Computed properties of C23H12F3NO6Te4 (P-1)

This crystal was built from C23H12F3NO6S4 (P-1) by replacing S by Te. The last rVV10 run on this cell left a force of 0.08 eV/Å, so it isn't at rest in the electronic state that this run found.

rVV10: plane-wave DFT (our DFT code), gave the structure
HSE06+D3(BJ): hybrid DFT (our DFT code), at the rVV10 geometry

Computing times, on virtual CPUs of a shared AMD EPYC server
Method | k-points | One run
rVV10 (our DFT code) | 3×3×1 | 78 s on 4 CPUs
r2SCAN+D3(BJ) (VASP) | 3×3×1 | not given
MS-B86bl (VASP) | 3×3×1 | not given
DSH (VASP) | 2×2×1 | not given
HSE06+D3(BJ) (our DFT code) | 2×2×1 | 80 s on 6 CPUs
One run is the wall time to compute the 98-atom cell from scratch, at fixed geometry with those k-points, plus any analysis of its bands, orbitals and charges, which differs between methods. One run of DSH (VASP) leaves out the run for its permittivity. Semilocal runs correct the energies, forces and stresses of HSE06+D3(BJ) (our DFT code) for a coarse k-mesh, and a single run's time leaves them out.

Spin-orbit coupling is left out of the properties listed below, though the crystal holds Te. The formation energy's elemental references include diamond-cubic C. The HSE06+D3(BJ) k-mesh is coarse, which can put its gap about 0.05 eV off.

The crystal is triclinic (P-1). Its primitive cell in extended XYZ format, in Å:
98
Lattice="8.433 -0.1346 -0.0604 2.0009 8.2908 0.3373 3.7632 1.3711 17.5763" pbc="T T T"
H 5.888 5.237 10.019
H 8.309 4.29 7.834
H 6.209 4.002 11.286
H 7.988 5.525 6.567
H 6.809 5.684 11.504
H 7.388 3.843 6.349
H 9.701 1.612 10.481
H 4.496 7.915 7.372
H 9.79 2.928 9.272
H 4.407 6.599 8.582
H 8.194 2.461 9.98
H 6.003 7.067 7.873
H 4.734 8.107 2.733
H 9.463 1.42 15.12
H 8.986 6.026 0.661
H 5.211 3.501 17.192
H 8.102 0.516 6.307
H 6.095 9.011 11.546
H 6.834 1.583 8.132
H 7.363 7.944 9.721
H 3.321 1.721 5.624
H 10.876 7.806 12.229
H 4.612 0.734 3.775
H 9.585 8.793 14.078
C 11.659 5.223 13.448
C 2.538 4.304 4.405
C 10.562 4.608 12.943
C 3.635 4.919 4.91
C 9.436 6.032 15.37
C 4.761 3.495 2.483
C 4.609 5.162 12.993
C 9.588 4.365 4.86
C 6.008 5.062 11.09
C 8.189 4.465 6.763
C 10.611 3.639 11.821
C 3.586 5.888 6.032
C 9.268 2.565 10.164
C 4.929 6.962 7.69
C 8.697 6.633 16.323
C 5.5 2.894 1.53
C 3.895 6.936 1.09
C 10.302 2.591 16.763
C 3.832 7.704 2.273
C 10.365 1.824 15.58
C 2.582 7.903 2.852
C 11.615 1.624 15.001
C 9.853 7.233 2.225
C 4.344 2.294 15.628
C 9.898 6.468 1.068
C 4.299 3.059 16.785
C 2.72 6.377 0.529
C 11.477 3.15 17.324
C 8.645 0.211 3.685
C 5.552 9.316 14.168
C 8.693 7.605 3.063
C 5.504 1.923 14.79
C 6.458 0.59 4.901
C 7.739 8.938 12.952
C 7.072 0.809 6.147
C 7.125 8.718 11.706
C 6.345 1.399 7.178
C 7.852 8.128 10.675
C 5.002 1.745 6.997
C 9.195 7.782 10.856
C 4.373 1.476 5.775
C 9.824 8.051 12.079
C 5.098 0.912 4.727
C 9.099 8.615 13.126
C 4.221 2.342 8.13
C 9.976 7.185 9.723
N 9.223 8.34 4.169
N 4.974 1.187 13.684
O 5.535 4.804 13.719
O 8.662 4.723 4.134
O 4.729 5.431 11.684
O 9.468 4.096 6.169
O 3.139 3.1 11.547
O 11.058 6.427 6.306
O 9.377 3.545 11.233
O 4.82 5.982 6.62
O 9.366 0.867 4.427
O 4.831 8.66 13.426
O 7.506 7.368 2.867
O 6.691 2.159 14.986
F 5.028 2.898 9.084
F 9.169 6.629 8.77
F 3.35 3.315 7.726
F 10.847 6.212 10.127
F 3.447 1.39 8.775
F 10.75 8.137 9.078
Te 11.541 6.385 15.212
Te 2.656 3.142 2.641
Te 8.654 4.761 13.847
Te 5.543 4.767 4.007
Te 5.801 6.467 0.278
Te 8.396 3.06 17.575
Te 6.578 6.41 16.456
Te 7.619 3.117 1.397

Method | Band gap (eV) | Formation energy (eV/atom) | Volume per atom (Å³) | Bulk modulus (GPa)
rVV10 | 0.74 | −0.284 | 12.56 | 12
HSE06+D3(BJ) | 1.46 | n/a | n/a | n/a

In rVV10 the gap is indirect; the valence edge is mainly Te p and C p; the conduction edge is mainly Te p and C p. The hybrid DSH in the program VASP disagrees on the band gap, giving 2.11 eV. The machine-learned potential SevenNet-0+D3(BJ) has no result, as it relaxes the parent to another structure.

At 0 K, rVV10 finds no imaginary vibration at the zone centre.